Relaxed structures: CuAl2

Biaxial strain was applied to CuAl2 in the (001) plane. Positive strain is tensile. The atoms and the rest of the lattice relaxed, so that the only stress is the imposed one.

CuAl2 (I4/mmm), -1.2% biaxial strain in the (001) plane, relaxed in r2SCAN (VASP):
{"group": "I4/mmm", "cell": {"a": 2.712, "c": 11.396}, "sites": [["Al", "4e", 0, 0, 0.3446], ["Cu", "2a", 0, 0, 0]]}

CuAl2 (I4/mmm), -1.2% biaxial strain in the (001) plane, relaxed in PBEsol (GPAW):
{"group": "I4/mmm", "cell": {"a": 2.722, "c": 11.434}, "sites": [["Al", "4e", 0, 0, 0.3455], ["Cu", "2a", 0, 0, 0]]}

CuAl2 (I4/mmm), +1.2% biaxial strain in the (001) plane, relaxed in r2SCAN (VASP):
{"group": "I4/mmm", "cell": {"a": 2.777, "c": 11.175}, "sites": [["Al", "4e", 0, 0, 0.346], ["Cu", "2a", 0, 0, 0]]}

CuAl2 (I4/mmm), +1.2% biaxial strain in the (001) plane, relaxed in PBEsol (GPAW):
{"group": "I4/mmm", "cell": {"a": 2.788, "c": 11.221}, "sites": [["Al", "4e", 0, 0, 0.3469], ["Cu", "2a", 0, 0, 0]]}

CuAl2 (I4/mmm), +2.4% biaxial strain in the (001) plane, relaxed in r2SCAN (VASP):
{"group": "I4/mmm", "cell": {"a": 2.81, "c": 11.057}, "sites": [["Al", "4e", 0, 0, 0.3464], ["Cu", "2a", 0, 0, 0]]}

CuAl2 (I4/mmm), +2.4% biaxial strain in the (001) plane, relaxed in PBEsol (GPAW):
{"group": "I4/mmm", "cell": {"a": 2.821, "c": 11.086}, "sites": [["Al", "4e", 0, 0, 0.3473], ["Cu", "2a", 0, 0, 0]]}

CuAl2 (I4/mmm), +2.4% biaxial strain in the (001) plane, other dimensions held, relaxed in r2SCAN (VASP):
{"group": "I4/mmm", "cell": {"a": 2.81, "c": 11.296}, "sites": [["Al", "4e", 0, 0, 0.3468], ["Cu", "2a", 0, 0, 0]]}

CuAl2 (I4/mmm), +2.4% biaxial strain in the (001) plane, other dimensions held, relaxed in PBEsol (GPAW):
{"group": "I4/mmm", "cell": {"a": 2.821, "c": 11.338}, "sites": [["Al", "4e", 0, 0, 0.3479], ["Cu", "2a", 0, 0, 0]]}
